Magnetic moments of Cr2CoB (I-4)

The starting structure is that of Fe2NiB (I-4), with Ni replaced by Co, and Fe replaced by Cr.

VASP relaxed the atoms and the lattice in PBE, with PBE PAW potentials (B, Cr_pv, Co), a 520 eV cutoff, Gaussian smearing of 0.1 eV and 7×7×7 k-points along the computed cell's own vectors. The spins are collinear and spin–orbit coupling is left out, so no moment has an orbital part. An atom's moment is the part within a sphere round it, so the atoms' moments needn't add up to the cell's.

Computing times, on virtual CPUs of a shared Intel Xeon server
Method | k-points | Work | Runs | Total CPU time
PBE (VASP) | 7×7×7 | 1 cell of 16 atoms, relaxed | 5 | 8.7 h
A total includes any relaxation, mostly from another method's geometry, and further runs for band edges, spin states, other properties or references, whose cells and meshes can differ.

The PBE formation energy is against the pure elements, each relaxed by the same method, and has no fitted corrections. In a test on known compounds, such values lay typically 0.05 eV per atom from measured enthalpies, and over 0.18 in one case of ten. It doesn't show whether the crystal is stable against other compounds.

The crystal is tetragonal, I-4 (No. 82), with a = 8.520 Å, c = 4.262 Å. These and the sites are of the conventional cell, and the computed one has 16 atoms.

Element | Site | Position | Spin moment in PBE (μB)
B | 8g | 0.5547, 0.2061, 0.0094 | 0.00
Cr | 8g | 0.0393, 0.6372, 0.0088 | 0.00
Cr | 8g | 0.0776, 0.1131, 0.2521 | 0.00
Co | 8g | 0.3347, 0.2814, 0.2546 | 0.00

Net spin moment of the 16-atom cell: PBE gives 0.00 μB
Formation energy: PBE gives −0.231 eV/atom
Volume: PBE gives 9.67 Å³ per atom

In PBE the state given has no atom with a moment of 0.1 μB or more, and no gap or one of under 0.1 eV. Its spins started with sizes of 3 μB on Cr and 2.5 μB on Co. The crystal was first relaxed from a start with parallel spins, and two other patterns of signs were then tried at that geometry. Both ended with much the same moments as the first. An order that wasn't tried may lie lower. The relaxation kept the symmetry of the atoms and their starting spins. Any distortions of under 0.02 Å were then averaged out.